Relaxed structures: In2SeS

Sheets with different numbers of layers were taken from layered In2SeS, stacked as in the bulk. Each sheet stands free in vacuum, and its atoms and in-plane lattice relaxed.

A sheet of In2SeS (C2/m), 1 layer, relaxed in PBE+D3(BJ) (Quantum ESPRESSO):
8
Lattice="3.9803 0 0 0 11.0496 0 0 0 15.989" pbc="T T F"
Se 0 7.922 6.189
S 1.99 2.409 6.509
In 1.99 6.855 7.592
In 0 1.365 7.726
In 0 9.685 8.263
In 1.99 4.195 8.397
S 1.99 8.64 9.48
Se 0 3.128 9.8

A sheet of In2SeS (C2/m), 2 layers, relaxed in PBE+D3(BJ) (Quantum ESPRESSO):
16
Lattice="3.9931 0 0 0 11.3284 0 0 0 20.0865" pbc="T T F"
Se 0 8.203 6.045
S 1.997 2.494 6.312
In 1.997 7.127 7.448
In 0 1.45 7.552
In 1.997 4.41 8.037
In 0 10.028 8.046
S 1.997 8.964 9.269
Se 0 3.373 9.463
Se 1.997 0.776 10.623
S 0 6.514 10.817
In 1.997 5.449 12.04
In 0 11.067 12.049
In 1.997 2.699 12.534
In 0 8.351 12.638
S 0 1.656 13.775
Se 1.997 7.275 14.041
